Relaxed structures: K2GeSe3

In K2GeSe3, one K atom in 12 (site 1 of 2) was replaced by Rb, Sr or Ag. All runs used one cell of 36 atoms, in which the atoms and the lattice relaxed.

K2GeSe3 (P-1), relaxed in r2SCAN:
{"group": "P-1", "cell": {"a": 6.899, "b": 7.474, "c": 8.599, "alpha": 74.94, "beta": 72.56, "gamma": 66.64}, "sites": [["Ge", "2i", 0.3605, 0.059, 0.6853], ["K", "2i", 0.1037, 0.2024, 0.1155], ["K", "2i", 0.3514, 0.5391, 0.3155], ["Se", "2i", 0.1615, 0.3833, 0.7165], ["Se", "2i", 0.2772, 0.96, 0.4689], ["Se", "2i", 0.3685, 0.8169, 0.9152]]}

K2GeSe3 (P-1), relaxed in PBEsol:
{"group": "P-1", "cell": {"a": 6.769, "b": 7.38, "c": 8.587, "alpha": 74.98, "beta": 73.13, "gamma": 66.95}, "sites": [["Ge", "2i", 0.3595, 0.0589, 0.6842], ["K", "2i", 0.1124, 0.2024, 0.1084], ["K", "2i", 0.352, 0.535, 0.3181], ["Se", "2i", 0.1617, 0.388, 0.7144], ["Se", "2i", 0.2716, 0.9611, 0.4666], ["Se", "2i", 0.3657, 0.8131, 0.9149]]}

K2GeSe3 (P-1), relaxed in r2SCAN+D3(BJ):
{"group": "P-1", "cell": {"a": 6.805, "b": 7.367, "c": 8.493, "alpha": 74.57, "beta": 72.74, "gamma": 66.8}, "sites": [["Ge", "2i", 0.3592, 0.0596, 0.6869], ["K", "2i", 0.1015, 0.2029, 0.1168], ["K", "2i", 0.3561, 0.537, 0.3147], ["Se", "2i", 0.1565, 0.3873, 0.7158], ["Se", "2i", 0.2762, 0.9555, 0.4697], ["Se", "2i", 0.3698, 0.8135, 0.9205]]}

Rb substituting for K (site 1 of 2) in K2GeSe3 (P-1), 1 in 12, relaxed in r2SCAN:
36
Lattice="0.3824 5.539 -8.1023 1.3928 -8.2085 -8.1202 -9.8801 -6.894 -0.0868" pbc="T T T"
Rb -6.532 -8.021 -15.281
Se 0.252 -4.921 -13.941
K -3.257 -5.429 -13.692
Ge -0.124 -2.662 -13.689
Se -5.054 -9.254 -12.407
Se -2.153 -2.344 -12.413
Se -8.555 -8.58 -12.043
K -7.4 -5.495 -10.77
Ge -3.643 -8.252 -10.673
K -0.491 -5.461 -10.692
Ge -0.713 -1.353 -10.689
Se -3.999 -5.985 -10.446
Se -1.054 0.912 -10.442
K -7.13 -9.752 -9.146
K -4.18 -2.883 -9.092
Se -7.707 -2.755 -8.922
Se -3.73 -9.602 -8.807
Se -0.76 -2.705 -8.823
Se -7.322 -6.828 -7.52
Se -0.504 -6.845 -7.451
Se -4.326 0.019 -7.419
K -3.946 -6.682 -7.196
K -0.943 0.214 -7.205
Se -7.041 -10.434 -5.9
Se -4.082 -3.605 -5.847
Ge -7.393 -8.173 -5.649
K -7.609 -4.103 -5.632
K -0.695 -4.072 -5.582
Ge -4.406 -1.342 -5.561
Se 0.433 -0.958 -4.333
Se -5.973 -7.209 -3.894
Se -2.989 -0.374 -3.803
Ge -8.028 -6.899 -2.656
K -4.849 -4.12 -2.601
Se -8.372 -4.635 -2.404
K -1.613 -1.556 -0.947

Rb substituting for K (site 1 of 2) in K2GeSe3 (P-1), 1 in 12, relaxed in PBEsol:
36
Lattice="0.3852 5.4566 -8.0953 1.3968 -8.1468 -8.1549 -9.6854 -6.807 -0.0846" pbc="T T T"
Rb -6.32 -7.972 -15.366
Se 0.275 -4.942 -13.95
K -3.16 -5.429 -13.692
Ge -0.077 -2.672 -13.702
Se -4.958 -9.173 -12.459
Se -2.123 -2.345 -12.451
Se -8.315 -8.516 -12.043
K -7.227 -5.428 -10.804
Ge -3.549 -8.191 -10.708
K -0.447 -5.412 -10.736
Ge -0.683 -1.37 -10.713
Se -3.882 -5.915 -10.478
Se -1.001 0.904 -10.464
K -7.006 -9.652 -9.112
K -4.118 -2.861 -9.038
Se -7.573 -2.763 -8.919
Se -3.662 -9.547 -8.839
Se -0.754 -2.726 -8.843
Se -0.437 -6.771 -7.477
Se -7.13 -6.741 -7.526
Se -4.192 0.032 -7.413
K -3.809 -6.636 -7.271
K -0.864 0.181 -7.268
Se -6.892 -10.363 -5.91
Se -3.999 -3.605 -5.836
Ge -7.222 -8.093 -5.652
K -7.452 -4.086 -5.611
K -0.664 -4.071 -5.578
Ge -4.297 -1.333 -5.551
Se 0.394 -0.96 -4.358
Se -5.804 -7.147 -3.883
Se -2.882 -0.382 -3.779
Ge -7.874 -6.826 -2.667
K -4.744 -4.054 -2.627
Se -8.191 -4.551 -2.417
K -1.624 -1.534 -0.888

Rb substituting for K (site 1 of 2) in K2GeSe3 (P-1), 1 in 12, relaxed in r2SCAN+D3(BJ):
36
Lattice="0.3779 5.4248 -7.9755 1.3974 -8.136 -8.0582 -9.7426 -6.7842 -0.1065" pbc="T T T"
Rb -6.428 -7.971 -15.116
Se 0.297 -4.947 -13.782
K -3.169 -5.432 -13.545
Ge -0.101 -2.696 -13.543
Se -4.975 -9.2 -12.282
Se -2.125 -2.395 -12.261
Se -8.402 -8.481 -11.927
Ge -3.572 -8.174 -10.559
K -7.307 -5.449 -10.649
K -0.487 -5.42 -10.575
Ge -0.693 -1.377 -10.548
Se -3.952 -5.916 -10.339
Se -1.052 0.881 -10.314
K -7.004 -9.657 -9.081
K -4.104 -2.892 -8.996
Se -7.582 -2.766 -8.774
Se -3.644 -9.523 -8.696
Se -0.726 -2.721 -8.681
Se -7.223 -6.739 -7.491
Se -0.493 -6.771 -7.432
Se -4.273 0.005 -7.366
K -3.89 -6.611 -7.118
K -0.93 0.19 -7.103
Se -6.9 -10.331 -5.862
Se -3.992 -3.603 -5.774
Ge -7.275 -8.079 -5.62
K -7.475 -4.062 -5.583
K -0.646 -4.052 -5.541
Ge -4.336 -1.346 -5.504
Se 0.416 -0.996 -4.278
Se -5.864 -7.091 -3.875
Se -2.928 -0.345 -3.761
Ge -7.916 -6.799 -2.633
K -4.799 -4.065 -2.566
Se -8.28 -4.541 -2.395
K -1.581 -1.546 -0.952

Sr substituting for K (site 1 of 2) in K2GeSe3 (P-1), 1 in 12, relaxed in r2SCAN:
36
Lattice="0.3836 5.5924 -8.0301 1.2446 -8.0997 -7.933 -9.9489 -6.9774 -0.1025" pbc="T T T"
Sr -6.606 -7.938 -15.104
Se 0.118 -4.795 -13.707
K -3.421 -5.193 -13.507
Ge -0.126 -2.518 -13.462
Se -5.392 -9.159 -12.307
Se -2.21 -2.07 -12.339
Se -8.659 -8.537 -11.819
Ge -3.835 -8.139 -10.59
K -7.562 -5.39 -10.548
K -0.586 -5.445 -10.484
Ge -0.786 -1.232 -10.507
Se -4.155 -5.869 -10.308
Se -1.102 1.028 -10.206
K -4.238 -2.824 -9.067
K -7.271 -9.702 -9.025
Se -3.847 -9.491 -8.712
Se -0.901 -2.643 -8.693
Se -7.682 -2.624 -8.564
Se -4.639 0.075 -7.457
Se -7.615 -6.919 -7.396
Se -0.224 -6.766 -7.303
K -4.237 -6.638 -7.1
K -1.127 0.213 -6.996
Se -4.194 -3.611 -5.89
Se -7.256 -10.581 -5.826
Ge -4.578 -1.353 -5.61
Ge -7.606 -8.272 -5.511
K -7.707 -4.22 -5.474
K -0.833 -4.031 -5.446
Se 0.304 -0.988 -4.09
Se -5.996 -7.31 -3.881
Se -3.048 -0.405 -3.942
K -4.829 -4.169 -2.622
Ge -8.035 -6.989 -2.539
Se -8.337 -4.682 -2.151
K -1.557 -1.539 -0.997

Sr substituting for K (site 1 of 2) in K2GeSe3 (P-1), 1 in 12, relaxed in PBEsol:
36
Lattice="0.3761 5.5341 -7.9963 1.231 -8.047 -7.9212 -9.759 -6.9135 -0.1085" pbc="T T T"
Sr -6.472 -7.892 -15.076
Se 0.125 -4.797 -13.669
K -3.338 -5.21 -13.478
Ge -0.122 -2.515 -13.42
Se -5.326 -9.108 -12.304
Se -2.213 -2.083 -12.293
Se -8.442 -8.47 -11.794
Ge -3.756 -8.094 -10.598
K -0.577 -5.385 -10.479
K -7.41 -5.336 -10.52
Ge -0.765 -1.237 -10.477
Se -4.06 -5.815 -10.312
Se -1.065 1.032 -10.177
K -7.154 -9.623 -8.963
K -4.17 -2.822 -9.009
Se -3.78 -9.447 -8.709
Se -0.879 -2.646 -8.652
Se -7.556 -2.616 -8.512
Se -4.546 0.07 -7.466
Se -7.435 -6.847 -7.374
Se -0.228 -6.696 -7.301
K -4.079 -6.602 -7.146
K -1.09 0.2 -7.011
Se -4.119 -3.629 -5.875
Se -7.114 -10.517 -5.793
Ge -4.488 -1.359 -5.608
Ge -7.445 -8.202 -5.486
K -7.553 -4.208 -5.437
K -0.809 -4.022 -5.412
Se 0.265 -0.971 -4.071
Se -2.939 -0.415 -3.947
Se -5.843 -7.242 -3.849
K -4.73 -4.116 -2.635
Ge -7.887 -6.924 -2.523
Se -8.183 -4.617 -2.136
K -1.551 -1.514 -0.96

Sr substituting for K (site 1 of 2) in K2GeSe3 (P-1), 1 in 12, relaxed in r2SCAN+D3(BJ):
36
Lattice="0.3879 5.4808 -7.9189 1.2587 -8.0408 -7.8946 -9.8046 -6.8748 -0.1145" pbc="T T T"
Sr -6.499 -7.899 -14.967
Se 0.185 -4.832 -13.584
K -3.31 -5.218 -13.393
Ge -0.1 -2.566 -13.338
Se -5.289 -9.132 -12.212
Se -2.175 -2.159 -12.191
Se -8.488 -8.44 -11.73
Ge -3.754 -8.083 -10.501
K -0.576 -5.408 -10.405
K -7.45 -5.346 -10.442
Ge -0.75 -1.27 -10.386
Se -4.093 -5.82 -10.229
Se -1.095 0.982 -10.099
K -7.128 -9.609 -8.97
K -4.144 -2.829 -8.978
Se -3.752 -9.432 -8.625
Se -0.833 -2.671 -8.567
Se -7.564 -2.639 -8.445
Se -7.473 -6.833 -7.38
Se -4.558 0.059 -7.399
Se -0.253 -6.7 -7.292
K -4.108 -6.585 -7.049
K -1.102 0.18 -6.92
Se -7.098 -10.481 -5.793
Se -4.091 -3.613 -5.827
Ge -4.491 -1.363 -5.554
Ge -7.468 -8.179 -5.497
K -7.557 -4.205 -5.424
K -0.777 -4.016 -5.405
Se 0.296 -1.021 -4.073
Se -5.881 -7.192 -3.864
Se -2.981 -0.384 -3.886
K -4.783 -4.109 -2.605
Ge -7.922 -6.895 -2.528
Se -8.248 -4.596 -2.152
K -1.535 -1.523 -0.993

Ag substituting for K (site 1 of 2) in K2GeSe3 (P-1), 1 in 12, relaxed in r2SCAN:
36
Lattice="0.3981 5.462 -8.0935 1.4864 -8.1808 -8.167 -9.7062 -6.7745 -0.0432" pbc="T T T"
Ag -6.007 -8.36 -15.824
Se 0.414 -4.949 -13.908
K -3.161 -5.315 -13.675
Ge 0.363 -2.656 -13.641
Se -1.828 -2.103 -12.745
Se -4.997 -9.133 -12.344
Se -8.215 -8.629 -11.674
Ge -3.491 -8.124 -10.703
K -7.178 -5.567 -10.723
K -0.323 -5.407 -10.66
Ge -0.667 -1.365 -10.694
Se -3.782 -5.853 -10.419
Se -0.968 0.908 -10.429
K -4.219 -2.786 -9.084
K -6.826 -9.881 -8.952
Se -7.503 -2.812 -8.928
Se -3.405 -9.419 -8.79
Se -0.99 -2.707 -8.849
Se -7.281 -6.848 -7.536
Se -4.808 0.106 -7.407
Se 0.644 -6.812 -7.345
K -4.03 -6.538 -7.232
K -1.064 0.183 -7.2
Se -6.908 -10.417 -5.815
Se -4.058 -3.487 -5.85
Ge -7.254 -8.162 -5.636
K -0.622 -4.163 -5.617
K -7.481 -4.072 -5.603
Ge -4.536 -1.254 -5.535
Se 0.41 -0.975 -4.359
Se -5.791 -7.1 -3.943
Se -2.996 -0.266 -3.894
Ge -7.835 -6.871 -2.669
K -4.73 -3.971 -2.583
Se -8.166 -4.621 -2.268
K -1.501 -1.454 -0.929

Ag substituting for K (site 1 of 2) in K2GeSe3 (P-1), 1 in 12, relaxed in PBEsol:
36
Lattice="0.3907 5.3578 -8.0826 1.4886 -8.1191 -8.2182 -9.5038 -6.6693 -0.0583" pbc="T T T"
Ag -5.79 -8.361 -15.969
Se 0.426 -4.972 -13.934
K -3.077 -5.325 -13.702
Ge 0.422 -2.672 -13.664
Se -1.777 -2.102 -12.783
Se -4.918 -9.016 -12.463
Se -7.962 -8.576 -11.687
Ge -3.418 -8.067 -10.776
K -6.999 -5.518 -10.755
K -0.296 -5.35 -10.729
Ge -0.625 -1.388 -10.714
Se -3.665 -5.786 -10.472
Se -0.905 0.892 -10.45
K -4.148 -2.763 -9.053
K -6.734 -9.809 -8.921
Se -3.366 -9.376 -8.862
Se -7.379 -2.838 -8.931
Se -0.958 -2.735 -8.865
Se -7.105 -6.757 -7.557
Se 0.749 -6.728 -7.378
Se -4.687 0.117 -7.441
K -3.889 -6.498 -7.333
K -1.004 0.147 -7.264
Se -3.962 -3.486 -5.858
Se -6.761 -10.338 -5.829
Ge -7.088 -8.074 -5.65
K -0.602 -4.162 -5.617
K -7.315 -4.053 -5.59
Ge -4.43 -1.242 -5.553
Se 0.358 -0.984 -4.381
Se -5.624 -7.017 -3.95
Se -2.9 -0.275 -3.883
Ge -7.682 -6.798 -2.695
K -4.614 -3.904 -2.625
Se -8.001 -4.542 -2.264
K -1.516 -1.396 -0.865

Ag substituting for K (site 1 of 2) in K2GeSe3 (P-1), 1 in 12, relaxed in r2SCAN+D3(BJ):
36
Lattice="0.4164 5.3285 -7.9776 1.5121 -8.0979 -8.1311 -9.5337 -6.6482 -0.0387" pbc="T T T"
Ag -5.814 -8.241 -15.661
Se 0.486 -4.975 -13.773
K -3.008 -5.302 -13.556
Ge 0.412 -2.687 -13.52
Se -1.77 -2.168 -12.588
Se -4.871 -9.029 -12.33
Se -7.981 -8.473 -11.585
Ge -3.409 -8.037 -10.634
K -7.038 -5.453 -10.586
K -0.292 -5.403 -10.562
Ge -0.593 -1.401 -10.559
Se -3.697 -5.771 -10.347
Se -0.941 0.858 -10.289
K -4.057 -2.778 -8.984
K -6.729 -9.777 -8.874
Se -3.351 -9.337 -8.729
Se -7.322 -2.788 -8.74
Se -0.85 -2.757 -8.716
Se -7.135 -6.758 -7.476
Se 0.633 -6.718 -7.357
Se -4.62 0.116 -7.363
K -3.902 -6.462 -7.191
K -1.043 0.129 -7.087
Se -6.724 -10.336 -5.771
Se -3.915 -3.477 -5.785
Ge -7.086 -8.086 -5.591
K -0.572 -4.163 -5.56
K -7.298 -4.029 -5.55
Ge -4.401 -1.249 -5.492
Se 0.409 -1.066 -4.299
Se -5.641 -6.999 -3.899
Se -2.909 -0.263 -3.812
Ge -7.683 -6.763 -2.63
K -4.657 -3.909 -2.566
Se -8.032 -4.512 -2.28
K -1.49 -1.451 -0.911
